HfZrP2Cl2 (Pm)

The starting structure is that of ZrSe2 (P-3m1), with Se replaced by equal parts of P and Cl and half of the Zr replaced by Hf in one ordered arrangement.

We optimised the atoms and lattice with plane-wave PBE+D3(BJ) in VASP, keeping the symmetry. We then ran the hybrid HSE06@PBE (GPAW) on the result. For comparison we relaxed it with the machine-learned potential PET-OMat-S+D3(BJ).

Computing times, on virtual CPUs of a shared server
Method | k-points | One run
PBE+D3(BJ) (VASP) | 4×7×4 | not given
r2SCAN+rVV10 (VASP) | 4×7×4 | not given
HSE06@PBE (GPAW) | 2×4×2 | 52 s on 2 CPUs
PET-OMat-S+D3(BJ) | n/a | under 1 s on 1 CPU
One run is the wall time to compute the 6-atom cell from scratch, at fixed geometry with those k-points, plus any analysis of its bands, orbitals and charges, which differs between methods.

The formation energy's elemental references include orthorhombic P.

The crystal is monoclinic (Pm). Its primitive cell in fractional coordinates:
a, b, c = 5.927, 3.648, 6.32 Å; α, β, γ = 90°, 90°, 90°
P 0.7541 0 0.3308
P 0.7542 0.5 0.8358
Cl 0.2662 0.5 0.1621
Cl 0.2673 0 0.6715
Zr 0.9776 0.5 0.5011
Hf 0.9806 0 0.9987

Property | Method and value
Band gap (eV) | PBE+D3(BJ) gives 1.73, HSE06@PBE gives 2.50
Formation energy (eV/atom) | PBE+D3(BJ) gives −1.146, PET-OMat-S+D3(BJ) gives −1.223
Volume per atom (Å³) | PBE+D3(BJ) gives 22.77, PET-OMat-S+D3(BJ) gives 22.64
Bulk modulus (GPa) | PBE+D3(BJ) gives 33, PET-OMat-S+D3(BJ) gives 33
Harmonic-mean electron mass (m_e) | PBE+D3(BJ) gives 1.001
Shear modulus (GPa) | PBE+D3(BJ) gives 22, PET-OMat-S+D3(BJ) gives 22

In PBE+D3(BJ) the gap is indirect; the conduction edge is mainly Zr d, Hf d and P p.

At 0 K, PBE+D3(BJ) finds no imaginary vibration at the zone centre.